Relaxed structures: MgSn2

One point defect at a time was put into MgSn2: Sn-on-Mg antisite; Sn vacancy (next to 6 Mg and 6 Sn); Sn vacancy (next to 4 Mg and 8 Sn). The perfect cell has 24 atoms. Its lattice was held, and the atoms relaxed.

A neutral Sn-on-Mg antisite in MgSn2 (R32), 24-atom cell, relaxed in PBEsol:
{"group": "R3", "cell": {"a": 11.36, "c": 15.83}, "sites": [["Mg", "3a", 0, 0, 0.3282], ["Mg", "9b", 0.0006, 0.5014, 0.6688], ["Mg", "9b", 0.0118, 0.5041, 0.3318], ["Sn", "3a", 0, 0, 0.6708], ["Sn", "3a", 0, 0, 0.9977], ["Sn", "9b", 0.001, 0.1723, 0.8367], ["Sn", "9b", 0.0024, 0.6667, 0.5009], ["Sn", "9b", 0.0111, 0.506, 0.0006], ["Sn", "9b", 0.1643, 0.0031, 0.4989], ["Sn", "9b", 0.1667, 0.4982, 0.8301]]}

A neutral Sn vacancy (next to 6 Mg and 6 Sn) in MgSn2 (R32), 24-atom cell, relaxed in PBEsol:
{"group": "R32", "cell": {"a": 11.36, "c": 15.83}, "sites": [["Mg", "6c", 0, 0, 0.3222], ["Mg", "18f", 0.0058, 0.4962, 0.3339], ["Sn", "9d", 0, 0.5066, 0], ["Sn", "9e", 0, 0.1644, 0.5], ["Sn", "9e", 0, 0.6622, 0.5], ["Sn", "18f", 0, 0.165, 0.1549]]}

A neutral Sn vacancy (next to 4 Mg and 8 Sn) in MgSn2 (R32), 24-atom cell, relaxed in PBEsol:
23
Lattice="-5.6801 3.2794 -5.2768 5.6801 3.2794 -5.2768 0 -6.5588 -5.2768" pbc="T T T"
Sn -1.834 -0.053 -13.268
Mg -0.008 0.028 -10.602
Mg -2.853 -1.62 -10.508
Mg 2.816 -1.596 -10.467
Sn -2.815 1.542 -10.543
Mg -0.011 3.286 -10.511
Sn -4.655 1.566 -7.952
Sn -1.938 -3.181 -7.886
Sn -4.655 -1.566 -7.878
Sn 0.849 -1.562 -7.887
Sn 3.764 0 -7.915
Sn 0.849 1.562 -7.944
Sn -1.938 3.181 -7.945
Sn 0.999 4.887 -7.865
Mg 2.816 1.596 -5.364
Mg -0.011 -3.286 -5.32
Sn -2.815 -1.542 -5.288
Mg -2.853 1.62 -5.322
Sn -5.641 3.279 -5.277
Sn -0.082 3.279 -5.277
Mg -0.008 -0.028 -5.228
Sn 0.999 1.672 -2.689
Sn -1.834 0.053 -2.562
